Relaxed structures: Sn3CuO4

In Sn3CuO4, one Cu atom in 4 was replaced by Al, Ga or In. All runs used one cell of 32 atoms, in which the atoms and the lattice relaxed.

Sn3CuO4 (P4mm), relaxed in rVV10:
{"group": "P4mm", "cell": {"a": 3.888, "c": 9.114}, "sites": [["Cu", "1a", 0, 0, 0.9285], ["O", "2c", 0, 0.5, 0.5087], ["O", "2c", 0, 0.5, 0.9684], ["Sn", "1a", 0, 0, 0.3823], ["Sn", "1b", 0.5, 0.5, 0.0952], ["Sn", "1b", 0.5, 0.5, 0.6397]]}

Al substituting for Cu in Sn3CuO4 (P4mm), 1 in 4, relaxed in rVV10:
{"group": "I4mm", "cell": {"a": 7.767, "c": 18.703}, "sites": [["Al", "2a", 0, 0, 0.021], ["Cu", "2a", 0, 0, 0.5366], ["Cu", "4b", 0, 0.5, 0.0375], ["O", "8d", 0, 0.2352, 0.0089], ["O", "8d", 0, 0.2495, 0.7472], ["O", "8d", 0, 0.2506, 0.248], ["O", "8d", 0, 0.2508, 0.5176], ["Sn", "2a", 0, 0, 0.31], ["Sn", "2a", 0, 0, 0.8091], ["Sn", "4b", 0, 0.5, 0.3098], ["Sn", "8c", 0.2417, 0.2417, 0.4512], ["Sn", "8c", 0.2498, 0.2498, 0.1842]]}

Ga substituting for Cu in Sn3CuO4 (P4mm), 1 in 4, relaxed in rVV10:
{"group": "I4mm", "cell": {"a": 7.789, "c": 18.729}, "sites": [["Cu", "2a", 0, 0, 0.5317], ["Cu", "4b", 0, 0.5, 0.0352], ["Ga", "2a", 0, 0, 0.0356], ["O", "8d", 0, 0.2445, 0.0124], ["O", "8d", 0, 0.2495, 0.514], ["O", "8d", 0, 0.25, 0.2482], ["O", "8d", 0, 0.2501, 0.7467], ["Sn", "2a", 0, 0, 0.3098], ["Sn", "2a", 0, 0, 0.8087], ["Sn", "4b", 0, 0.5, 0.3094], ["Sn", "8c", 0.2449, 0.2449, 0.4506], ["Sn", "8c", 0.2494, 0.2494, 0.1844]]}

In substituting for Cu in Sn3CuO4 (P4mm), 1 in 4, relaxed in rVV10:
{"group": "I4mm", "cell": {"a": 7.775, "c": 19.025}, "sites": [["Cu", "2a", 0, 0, 0.5255], ["Cu", "4b", 0, 0.5, 0.0274], ["In", "2a", 0, 0, 0.0695], ["O", "8d", 0, 0.248, 0.5088], ["O", "8d", 0, 0.2497, 0.2509], ["O", "8d", 0, 0.2514, 0.7458], ["O", "8d", 0, 0.2544, 0.0107], ["Sn", "2a", 0, 0, 0.3129], ["Sn", "2a", 0, 0, 0.8072], ["Sn", "4b", 0, 0.5, 0.3104], ["Sn", "8c", 0.2457, 0.2457, 0.187], ["Sn", "8c", 0.2477, 0.2477, 0.9491]]}
